Relaxed structures: AgIn5

In AgIn5, every In atom was replaced by Mg, Zn or Cd. Each began in the structure of AgIn5, and the atoms and the lattice relaxed within its symmetry.

AgIn5 (I4/mcm), relaxed in HSEsol:
{"group": "I4/mcm", "cell": {"a": 7.094, "c": 11.471}, "sites": [["Ag", "4a", 0, 0, 0.25], ["In", "4c", 0, 0, 0], ["In", "16l", 0.1501, 0.3499, 0.3613]]}

AgMg5 (I4/mcm), unstable to distortion according to a learned potential, relaxed in HSE06:
{"group": "I4/mcm", "cell": {"a": 6.916, "c": 11.451}, "sites": [["Ag", "4a", 0, 0, 0.25], ["Mg", "4c", 0, 0, 0], ["Mg", "16l", 0.1601, 0.3399, 0.359]]}

AgMg5 (I4/mcm), unstable to distortion according to a learned potential, relaxed in HSEsol:
{"group": "I4/mcm", "cell": {"a": 6.862, "c": 11.384}, "sites": [["Ag", "4a", 0, 0, 0.25], ["Mg", "4c", 0, 0, 0], ["Mg", "16l", 0.1606, 0.3394, 0.3587]]}

AgZn5 (I4/mcm), unstable to distortion according to a learned potential, relaxed in PBEsol:
{"group": "I4/mcm", "cell": {"a": 6.162, "c": 10.052}, "sites": [["Ag", "4a", 0, 0, 0.25], ["Zn", "4c", 0, 0, 0], ["Zn", "16l", 0.1487, 0.3513, 0.3697]]}

AgZn5 (I4/mcm), unstable to distortion according to a learned potential, relaxed in HSE06:
{"group": "I4/mcm", "cell": {"a": 6.306, "c": 10.224}, "sites": [["Ag", "4a", 0, 0, 0.25], ["Zn", "4c", 0, 0, 0], ["Zn", "16l", 0.1509, 0.3491, 0.3687]]}

AgZn5 (I4/mcm), unstable to distortion according to a learned potential, relaxed in HSEsol:
{"group": "I4/mcm", "cell": {"a": 6.199, "c": 10.093}, "sites": [["Ag", "4a", 0, 0, 0.25], ["Zn", "4c", 0, 0, 0], ["Zn", "16l", 0.1511, 0.3489, 0.3691]]}

AgCd5 (I4/mcm), relaxed in HSE06:
{"group": "I4/mcm", "cell": {"a": 6.992, "c": 11.059}, "sites": [["Ag", "4a", 0, 0, 0.25], ["Cd", "4c", 0, 0, 0], ["Cd", "16l", 0.1525, 0.3475, 0.3628]]}

AgCd5 (I4/mcm), relaxed in HSEsol:
{"group": "I4/mcm", "cell": {"a": 6.829, "c": 10.967}, "sites": [["Ag", "4a", 0, 0, 0.25], ["Cd", "4c", 0, 0, 0], ["Cd", "16l", 0.1536, 0.3464, 0.3634]]}

AgMg5 (I4/mcm), held on the lattice of AgIn5, relaxed in r2SCAN:
{"group": "I4/mcm", "cell": {"a": 7.187, "c": 11.564}, "sites": [["Ag", "4a", 0, 0, 0.25], ["Mg", "4c", 0, 0, 0], ["Mg", "16l", 0.1607, 0.3393, 0.3572]]}

AgMg5 (I4/mcm), held on the lattice of AgIn5, relaxed in PBEsol:
{"group": "I4/mcm", "cell": {"a": 7.074, "c": 11.613}, "sites": [["Ag", "4a", 0, 0, 0.25], ["Mg", "4c", 0, 0, 0], ["Mg", "16l", 0.1611, 0.3389, 0.3574]]}

AgMg5 (I4/mcm), held on the lattice of AgIn5, relaxed in HSE06:
{"group": "I4/mcm", "cell": {"a": 7.206, "c": 11.664}, "sites": [["Ag", "4a", 0, 0, 0.25], ["Mg", "4c", 0, 0, 0], ["Mg", "16l", 0.1606, 0.3394, 0.3578]]}

AgMg5 (I4/mcm), held on the lattice of AgIn5, relaxed in HSEsol:
{"group": "I4/mcm", "cell": {"a": 7.094, "c": 11.47}, "sites": [["Ag", "4a", 0, 0, 0.25], ["Mg", "4c", 0, 0, 0], ["Mg", "16l", 0.1604, 0.3396, 0.3578]]}
